Relaxed structures: WMo3Te8

A uniaxial stress strained WMo3Te8 along [1-100]. Positive strain is tensile. The atoms and the rest of the lattice relaxed, so that the only stress is the imposed one.

WMo3Te8 (P-6m2), +1% uniaxial strain along [1-100], relaxed in rVV10:
{"group": "Amm2", "cell": {"a": 28.403, "b": 3.59, "c": 6.295}, "sites": [["Mo", "2b", 0.5, 0, 0.0002], ["Mo", "4c", 0.2501, 0, 0.6665], ["Te", "4c", 0.0643, 0, 0.6678], ["Te", "4c", 0.1861, 0, 0.9989], ["Te", "4c", 0.3142, 0, 0.9989], ["Te", "4c", 0.4359, 0, 0.6678], ["W", "2a", 0, 0, 0.0002]]}

WMo3Te8 (P-6m2), +2% uniaxial strain along [1-100], relaxed in rVV10:
{"group": "Amm2", "cell": {"a": 28.338, "b": 3.582, "c": 6.357}, "sites": [["Mo", "2b", 0.5, 0, 0.0004], ["Mo", "4c", 0.2501, 0, 0.6663], ["Te", "4c", 0.0642, 0, 0.6689], ["Te", "4c", 0.1861, 0, 0.9978], ["Te", "4c", 0.3142, 0, 0.9978], ["Te", "4c", 0.436, 0, 0.6689], ["W", "2a", 0, 0, 0.0003]]}

WMo3Te8 (P-6m2), +3% uniaxial strain along [1-100], relaxed in rVV10:
{"group": "Amm2", "cell": {"a": 28.273, "b": 3.575, "c": 6.419}, "sites": [["Mo", "2b", 0.5, 0, 0.0007], ["Mo", "4c", 0.2502, 0, 0.666], ["Te", "4c", 0.0641, 0, 0.6699], ["Te", "4c", 0.1862, 0, 0.9967], ["Te", "4c", 0.3141, 0, 0.9967], ["Te", "4c", 0.436, 0, 0.67], ["W", "2a", 0, 0, 0.0006]]}

WMo3Te8 (P-6m2), +3% uniaxial strain along [1-100], other dimensions held, relaxed in rVV10:
{"group": "Amm2", "cell": {"a": 28.466, "b": 3.598, "c": 6.419}, "sites": [["Mo", "2b", 0.5, 0, 0.0006], ["Mo", "4c", 0.2502, 0, 0.6661], ["Te", "4c", 0.0636, 0, 0.6692], ["Te", "4c", 0.1867, 0, 0.9974], ["Te", "4c", 0.3137, 0, 0.9974], ["Te", "4c", 0.4365, 0, 0.6694], ["W", "2a", 0, 0, 0.0004]]}
